Rb2PbCl6 (P-3m1)

This crystal was built from Cs2PbCl6 (P-3m1) by replacing Cs by Rb.

Our DFT code relaxed the cell in HSE06, with our DFT code's soft PAW datasets, plane waves to 420 eV, Gaussian smearing of 0.02 eV. A copy was also relaxed with r2SCAN (our DFT code), the hybrid HISS+SOC (our DFT code) and the machine-learned potential PET-OMat-S.

Computing times, on virtual CPUs of a shared AMD EPYC server
Method | k-points | One run
HSE06 (our DFT code) | 4×4×4 | 56 s on 2 CPUs
r2SCAN (our DFT code) | 4×4×4 | 30 s on 1 CPU
r2SCAN+rVV10 (VASP) | 4×4×4 | not given
mBEEF (VASP) | 4×4×4 | not given
HISS+SOC (our DFT code) | 3×3×3 | 1.7 min on 4 CPUs
PET-OMat-S | n/a | under 1 s on 1 CPU
One run is the wall time to compute the 9-atom cell from scratch, at fixed geometry with those k-points, plus any analysis of its bands, orbitals and charges, which differs between methods. Semilocal runs correct the energies, forces and stresses of HISS+SOC (our DFT code) for a coarse k-mesh, and a single run's time leaves them out.

A machine-learned potential finds that this structure, once disturbed, distorts and gains at least 22 meV per atom. HISS is a doubly range-separated hybrid on PBE, with exact exchange only at middle range.

data_Rb2PbCl6
_symmetry_space_group_name_H-M 'P-3m1'
_symmetry_Int_Tables_number 164
_cell_length_a 7.294
_cell_length_b 7.294
_cell_length_c 6.287
_cell_angle_alpha 90
_cell_angle_beta 90
_cell_angle_gamma 120
loop_
_atom_site_label
_atom_site_fract_x
_atom_site_fract_y
_atom_site_fract_z
Cl1 0.3315 0.1658 0.2257
Rb1 0.3333 0.6667 0.226
Pb1 0 0 0

Pb has 6 Cl at 2.53 Å.

Property | HSE06 | r2SCAN | HISS+SOC | PET-OMat-S
Band gap (eV) | 2.64 | 1.56 | 3.29 | n/a
Formation energy (eV/atom) | −1.377 | −1.547 | n/a | −1.470
Volume per atom (Å³) | 32.19 | 30.19 | 31.11 | 33.47
Harmonic-mean electron mass (m_e) | n/a | 0.584 | 0.644 | n/a
Highest TO phonon at Γ (cm⁻¹) | 280 | 274 | 297 | 248

A sample of this composition has been made, with a cell that fits Fm-3m (quoted by Ghebouli et al., 2024).

At 0 K, HSE06 finds a vibration that is very soft or unstable, though r2SCAN finds no imaginary vibration at the zone centre.